Tetragonal Er3Y5Mn2Pt2 from first principles

The starting structure is that of MgY4Co (F-43m), with the Y on one of its sites replaced by Er, Mg replaced by Mn, and Co replaced by Pt.

Method
VASP relaxed the atoms and the lattice in PBE, with PBE PAW potentials (Mn_pv, Y_sv, Er_3, Pt), a 520 eV cutoff, Gaussian smearing of 0.1 eV and 4×4×4 k-points along the computed cell's own vectors. The spins are collinear and spin–orbit coupling is left out, so no moment has an orbital part. An atom's moment is the part within a sphere round it, so the atoms' moments needn't add up to the cell's. In a test, such moments on V to Ni lay typically 0.2 to 0.4 μB from measured ordered moments. In a test, a search of spin orders like the one below ended with antiparallel spins for three in four known antiferromagnets, and with parallel ones for seven in eight ferromagnets.

Computing times, on virtual CPUs of a shared Intel Xeon server
Method | k-points | Work | Runs | Total CPU time
PBE (VASP) | 4×4×4 | 1 cell of 24 atoms, relaxed | 10 | 21 h
A total includes any relaxation, mostly from another method's geometry, and further runs for band edges, spin states, other properties or references, whose cells and meshes can differ.

The 4f electrons of Er are frozen in the core, as in Er³⁺, so no computed moment includes theirs. By Hund's rules the free ion has 9 μB, from spin and orbit together, and a crystal's field can lower that. The PBE formation energy is against the pure elements, each relaxed by the same method, and has no fitted corrections. In a test on known compounds, such values lay typically 0.05 eV per atom from measured enthalpies, and over 0.18 in one case of ten. It doesn't show whether the crystal is stable against other compounds.

Results
Net spin moment of the 24-atom cell, without the 4f electrons of Er: PBE gives 0.00 μB
Formation energy: PBE gives −0.392 eV/atom
Volume: PBE gives 25.60 Å³ per atom

In PBE the state given has antiparallel spins that cancel, and no gap or one of under 0.1 eV. Its spins started with sizes of 4 μB on Mn. The crystal was first relaxed from a start with parallel spins, and two other patterns of signs were then tried at that geometry. The lower lay 20 meV per atom of Mn below the first state, so it was relaxed in its turn and is the one given. The first had parallel spins, with a net moment of 13.53 μB for this cell. An order that wasn't tried may lie lower. The relaxation kept the symmetry of the atoms and their starting spins. Any distortions of under 0.02 Å were then averaged out. The crystal started in the space group F-43m and ended in I-4m2. That change may belong to this one state at 0 K, and need not be seen in a sample.

Structure
The crystal is tetragonal (I-4m2). Its 24-atom cell in JSON:
{"lattice_angstrom": [[0.0, 6.7428, 6.7428], [6.7565, 0.0, 6.7428], [6.7565, 6.7428, 0.0]], "species": ["Mn", "Mn", "Mn", "Mn", "Y", "Y", "Y", "Y", "Y", "Y", "Y", "Y", "Y", "Y", "Er", "Er", "Er", "Er", "Er", "Er", "Pt", "Pt", "Pt", "Pt"], "fractional": [[0.9344, 0.2142, 0.917], [0.9344, 0.917, 0.2142], [0.917, 0.9344, 0.9344], [0.2142, 0.9344, 0.9344], [0.1431, 0.5694, 0.1445], [0.1431, 0.1445, 0.5694], [0.1445, 0.1431, 0.1431], [0.5694, 0.1431, 0.1431], [0.6926, 0.6926, 0.3074], [0.3074, 0.3074, 0.6926], [0.3074, 0.6926, 0.3074], [0.6926, 0.3074, 0.6926], [0.3046, 0.6954, 0.6954], [0.6954, 0.3046, 0.3046], [0.5663, 0.5663, 0.9337], [0.9337, 0.9337, 0.5663], [0.9337, 0.5663, 0.9337], [0.5663, 0.9337, 0.5663], [0.9315, 0.5685, 0.5685], [0.5685, 0.9315, 0.9315], [0.3547, 0.9322, 0.3585], [0.3547, 0.3585, 0.9322], [0.3585, 0.3547, 0.3547], [0.9322, 0.3547, 0.3547]]}

Spin moments in μB, without the 4f electrons of Er, in the same order of atoms:
PBE: 3.49 3.49 −3.49 −3.49 0.00 0.00 0.00 0.00 0.00 0.00 0.00 0.00 0.08 −0.08 0.00 0.00 0.00 0.00 −0.21 0.21 0.01 0.01 −0.01 −0.01